Crystal record: Cu4C2N3F3 (P-62m)

The starting structure is that of Li2CO3 (P6_3/mcm), with Li replaced by Cu and O replaced by equal parts of N and F in one ordered arrangement.

How was it computed?
The geometry is from PBE+D3(BJ) (Quantum ESPRESSO, 50 Ry cutoff) under symmetry constraints. Values from LDA (VASP) follow a separate relaxation.

Computing times, on virtual CPUs of a shared server
Method | k-points | One run
PBE+D3(BJ) (Quantum ESPRESSO) | 7×7×4 | 79 s on 8 CPUs
LDA (VASP) | 7×7×4 | not given
r2SCAN+D4 (VASP) | 7×7×4 | not given
One run is the wall time to compute the 12-atom cell from scratch, at fixed geometry with those k-points, plus any analysis of its bands, orbitals and charges, which differs between methods.

A machine-learned potential finds that this structure, once disturbed, distorts and gains at least 421 meV per atom. The density of states is a broadened average over interpolated bands, and can be 20% or more from the value at the Fermi level itself. The orbitals' densities at the program's own Fermi level add up to more than the PBE+D3(BJ) density of states. Two such values in three are over 10% too low, and some by half. The formation energy's elemental references include diamond-cubic C.

Where are the atoms?
data_Cu4C2N3F3
_symmetry_space_group_name_H-M 'P-62m'
_symmetry_Int_Tables_number 189
_cell_length_a 4.697
_cell_length_b 4.697
_cell_length_c 8.169
_cell_angle_alpha 90
_cell_angle_beta 90
_cell_angle_gamma 120
loop_
_atom_site_label
_atom_site_fract_x
_atom_site_fract_y
_atom_site_fract_z
C1 0 0 0.5
C2 0 0 0
N1 0 0.2881 0
F1 0 0.7217 0.5
Cu1 0.3333 0.6667 0.1472

What is known of its stability?
In PBE+D3(BJ) it is unstable against its elements.

What does the calculation predict?
Formation energy (eV/atom): PBE+D3(BJ) gives 0.357, LDA gives 0.142
Volume per atom (Å³): PBE+D3(BJ) gives 13.01, LDA gives 12.20
Density of states within 0.4 eV of E_F (states/eV per atom): PBE+D3(BJ) gives 0.52, LDA gives 0.50

It has no band gap in PBE+D3(BJ). Local-orbital vdW-DF2 in the program SIESTA has no result, as it relaxes the crystal to another structure.